Relaxed structures: Hf2ZrCN2

Films of Hf2ZrCN2 with (10-10) faces were cut to different thicknesses. Each has the bulk's composition, and bare surfaces. Indices refer to the conventional cell of the ordered crystal (P-3m1). The in-plane lattice was held at the bulk's, and all atoms relaxed.

The (10-10) surface of Hf2ZrCN2 (P-3m1), 5.6 Å film, relaxed in PBEsol (VASP):
12
Lattice="3.2197 0 0 0 7.8834 0 0 0 17.6471" pbc="T T F"
Hf 0 2.563 6.733
N 0 6.676 6.731
C 1.61 3.795 7.432
Zr 1.61 7.721 7.378
Hf 0 5.229 8.202
N 0 1.342 8.384
N 1.61 6.541 9.263
Hf 1.61 2.655 9.445
C 0 4.088 10.215
Zr 0 0.162 10.269
N 1.61 1.208 10.916
Hf 1.61 5.32 10.914

The (10-10) surface of Hf2ZrCN2 (P-3m1), 8.4 Å film, relaxed in PBEsol (VASP):
18
Lattice="3.2197 0 0 0 7.8834 0 0 0 20.4353" pbc="T T F"
Hf 0 2.586 6.703
N 0 6.641 6.743
Zr 1.61 7.704 7.344
C 1.61 3.807 7.432
Hf 0 5.216 8.26
N 0 1.345 8.36
N 1.61 6.574 9.258
Hf 1.61 2.615 9.381
Zr 0 0 10.218
C 0 3.942 10.218
Hf 1.61 5.268 11.054
N 1.61 1.309 11.178
N 0 6.538 12.076
Hf 0 2.667 12.175
C 1.61 4.077 13.003
Zr 1.61 0.18 13.092
N 0 1.243 13.692
Hf 0 5.297 13.733

The (10-10) surface of Hf2ZrCN2 (P-3m1), 11.2 Å film, relaxed in PBEsol (VASP):
24
Lattice="3.2197 0 0 0 7.8834 0 0 0 23.2236" pbc="T T F"
Hf 0 2.601 6.694
N 0 6.64 6.746
Zr 1.61 7.713 7.318
C 1.61 3.815 7.421
Hf 0 5.229 8.286
N 0 1.337 8.354
N 1.61 6.566 9.256
Hf 1.61 2.624 9.364
C 0 3.943 10.223
Zr 0 7.878 10.186
Hf 1.61 5.236 11.12
N 1.61 1.304 11.165
Hf 0 2.647 12.103
N 0 6.579 12.059
Zr 1.61 0.006 13.038
C 1.61 3.94 13.001
Hf 0 5.259 13.859
N 0 1.317 13.967
Hf 1.61 2.654 14.938
N 1.61 6.546 14.869
C 0 4.068 15.803
Zr 0 0.17 15.905
N 1.61 1.243 16.477
Hf 1.61 5.282 16.529
